Trigonal Ti2Ni3Cu3 from first principles

The starting structure is a calculated one from the Alexandria database (agm005577376).

Method
The geometry is from r2SCAN (our DFT code, 500 eV cutoff) under symmetry constraints. Single-point runs followed with the hybrid HSE06 (our DFT code). Values from PBEsol (our DFT code) and the machine-learned potential MACE-MPA-0 follow a separate relaxation.

Computing times, on virtual CPUs of a shared AMD EPYC server
Method | k-points | One run
r2SCAN (our DFT code) | 8×8×8 | 1.8 min on 1 CPU
r2SCAN (VASP) | 8×8×8 | not given
PBEsol (our DFT code) | 8×8×8 | 56 s on 1 CPU
r2SCAN (our DFT code, second run) | 8×8×8 | 62 s on 1 CPU
HSE06 (our DFT code) | 8×8×8 | 2.6 min on 8 CPUs
HISS (our DFT code) | 8×8×8 | 2.9 min on 8 CPUs
MACE-MPA-0 | n/a | under 1 s on 1 CPU
One run is the wall time to compute the 8-atom cell from scratch, at fixed geometry with those k-points, plus any analysis of its bands, orbitals and charges, which differs between methods.

The properties listed below are for a state with no moment on Ni. HSE06 tends to make a metal's bands too wide and its moments too large, so a GGA is often nearer to measurement. The density of states is a broadened average over interpolated bands, and can be 20% or more from the value at the Fermi level itself.

Structure
Trigonal, R32 (No. 155, hexagonal axes), with a = 6.775 Å, c = 7.358 Å
Ti 6c (0, 0, 0.227)
Ni 9d (0, 0.2959, 0)
Cu 9e (0, 0.7406, 1/2)

Properties
Property | r2SCAN | HSE06 | PBEsol | MACE-MPA-0
Formation energy (eV/atom) | −0.261 | n/a | −0.285 | −0.250
Volume per atom (Å³) | 12.19 | n/a | 12.04 | 12.61
Bulk modulus (GPa) | n/a | n/a | 182 | 160
Density of states at E_F (states/eV per atom) | 0.47 | 0.32 | 0.49 | n/a
Shear modulus (GPa) | n/a | n/a | 59 | 46
Debye temperature from elasticity (K) | n/a | n/a | 396 | 354
Highest phonon at Γ (cm⁻¹) | n/a | n/a | 346 | 310

It has no band gap in r2SCAN, and the states at the Fermi level are mainly Ni d and Ti d. It has none in HSE06 or HISS either. The force field EAM disagrees on the shear modulus, giving 19 GPa.

Stability
At 0 K, PBEsol finds no imaginary vibration at the zone centre.